Relaxed structures: WMoGe2Si2

One point defect at a time was put into WMoGe2Si2: Ge-on-Si antisite (next to 5 Ge, 4 Mo and 1 W); Ge vacancy (next to 1 Mo, 5 Si and 4 W); Mo vacancy. The perfect cell has 24 atoms. Its lattice was held, and the atoms relaxed.

WMoGe2Si2 (P4mm), relaxed in r2SCAN (VASP):
{"group": "P4mm", "cell": {"a": 3.265, "c": 8.002}, "sites": [["Ge", "1a", 0, 0, 0.3347], ["Ge", "1b", 0.5, 0.5, 0.8359], ["Mo", "1a", 0, 0, 0.0034], ["Si", "1a", 0, 0, 0.6615], ["Si", "1b", 0.5, 0.5, 0.1612], ["W", "1b", 0.5, 0.5, 0.5034]]}

A neutral Ge-on-Si antisite (next to 5 Ge, 4 Mo and 1 W) in WMoGe2Si2 (P4mm), 24-atom cell, relaxed in r2SCAN (VASP):
{"group": "I4mm", "cell": {"a": 6.531, "c": 16.004}, "sites": [["Ge", "2a", 0, 0, 0.3324], ["Ge", "2a", 0, 0, 0.6683], ["Ge", "2a", 0, 0, 0.833], ["Ge", "4b", 0, 0.5, 0.3322], ["Ge", "8c", 0.2476, 0.2476, 0.0821], ["Mo", "8c", 0.2485, 0.2485, 0.249], ["Si", "2a", 0, 0, 0.17], ["Si", "4b", 0, 0.5, 0.1698], ["Si", "8c", 0.2494, 0.2494, 0.419], ["W", "2a", 0, 0, 0.4972], ["W", "2a", 0, 0, 0.9978], ["W", "4b", 0, 0.5, 0.4985]]}

A neutral Ge-on-Si antisite (next to 5 Ge, 4 Mo and 1 W) in WMoGe2Si2 (P4mm), 24-atom cell, relaxed in PBEsol (GPAW):
{"group": "I4mm", "cell": {"a": 6.504, "c": 16.021}, "sites": [["Ge", "2a", 0, 0, 0.3324], ["Ge", "2a", 0, 0, 0.6683], ["Ge", "2a", 0, 0, 0.8329], ["Ge", "4b", 0, 0.5, 0.3323], ["Ge", "8c", 0.2478, 0.2478, 0.0825], ["Mo", "8c", 0.2485, 0.2485, 0.2491], ["Si", "2a", 0, 0, 0.1699], ["Si", "4b", 0, 0.5, 0.1696], ["Si", "8c", 0.2494, 0.2494, 0.4185], ["W", "2a", 0, 0, 0.4973], ["W", "2a", 0, 0, 0.9978], ["W", "4b", 0, 0.5, 0.4986]]}

A neutral Ge vacancy (next to 1 Mo, 5 Si and 4 W) in WMoGe2Si2 (P4mm), 24-atom cell, relaxed in r2SCAN (VASP):
{"group": "I4mm", "cell": {"a": 6.531, "c": 16.004}, "sites": [["Ge", "2a", 0, 0, 0.8362], ["Ge", "4b", 0, 0.5, 0.3329], ["Ge", "8c", 0.2454, 0.2454, 0.0819], ["Mo", "2a", 0, 0, 0.5019], ["Mo", "2a", 0, 0, 0.9975], ["Mo", "4b", 0, 0.5, 0.4986], ["Si", "2a", 0, 0, 0.183], ["Si", "2a", 0, 0, 0.6672], ["Si", "4b", 0, 0.5, 0.1686], ["Si", "8c", 0.237, 0.237, 0.4155], ["W", "8c", 0.2446, 0.2446, 0.7479]]}

A neutral Ge vacancy (next to 1 Mo, 5 Si and 4 W) in WMoGe2Si2 (P4mm), 24-atom cell, relaxed in PBEsol (GPAW):
{"group": "I4mm", "cell": {"a": 6.504, "c": 16.021}, "sites": [["Ge", "2a", 0, 0, 0.8369], ["Ge", "4b", 0, 0.5, 0.3332], ["Ge", "8c", 0.2451, 0.2451, 0.0818], ["Mo", "2a", 0, 0, 0.5024], ["Mo", "2a", 0, 0, 0.9976], ["Mo", "4b", 0, 0.5, 0.4987], ["Si", "2a", 0, 0, 0.1827], ["Si", "2a", 0, 0, 0.6673], ["Si", "4b", 0, 0.5, 0.1683], ["Si", "8c", 0.2351, 0.2351, 0.4151], ["W", "8c", 0.2448, 0.2448, 0.7481]]}

A neutral Mo vacancy in WMoGe2Si2 (P4mm), 24-atom cell, relaxed in r2SCAN (VASP):
{"group": "I4mm", "cell": {"a": 6.531, "c": 16.004}, "sites": [["Ge", "2a", 0, 0, 0.3336], ["Ge", "2a", 0, 0, 0.8357], ["Ge", "4b", 0, 0.5, 0.333], ["Ge", "8c", 0.2435, 0.2435, 0.0806], ["Mo", "2a", 0, 0, 0.4979], ["Mo", "4b", 0, 0.5, 0.498], ["Si", "2a", 0, 0, 0.1724], ["Si", "2a", 0, 0, 0.668], ["Si", "4b", 0, 0.5, 0.1681], ["Si", "8c", 0.2495, 0.2495, 0.9202], ["W", "8c", 0.2492, 0.2492, 0.7482]]}

A neutral Mo vacancy in WMoGe2Si2 (P4mm), 24-atom cell, relaxed in PBEsol (GPAW):
{"group": "I4mm", "cell": {"a": 6.504, "c": 16.021}, "sites": [["Ge", "2a", 0, 0, 0.3342], ["Ge", "2a", 0, 0, 0.8355], ["Ge", "4b", 0, 0.5, 0.3333], ["Ge", "8c", 0.2431, 0.2431, 0.0805], ["Mo", "2a", 0, 0, 0.4981], ["Mo", "4b", 0, 0.5, 0.4981], ["Si", "2a", 0, 0, 0.1722], ["Si", "2a", 0, 0, 0.6673], ["Si", "4b", 0, 0.5, 0.1678], ["Si", "8c", 0.2483, 0.2483, 0.9202], ["W", "8c", 0.2492, 0.2492, 0.7483]]}

A neutral Mo vacancy in WMoGe2Si2 (P4mm), 24-atom cell, relaxed in PBE (VASP):
{"group": "I4mm", "cell": {"a": 6.563, "c": 16.171}, "sites": [["Ge", "2a", 0, 0, 0.3339], ["Ge", "2a", 0, 0, 0.836], ["Ge", "4b", 0, 0.5, 0.333], ["Ge", "8c", 0.2427, 0.2427, 0.0806], ["Mo", "2a", 0, 0, 0.4976], ["Mo", "4b", 0, 0.5, 0.4977], ["Si", "2a", 0, 0, 0.173], ["Si", "2a", 0, 0, 0.6678], ["Si", "4b", 0, 0.5, 0.1683], ["Si", "8c", 0.2493, 0.2493, 0.9204], ["W", "8c", 0.2492, 0.2492, 0.7479]]}
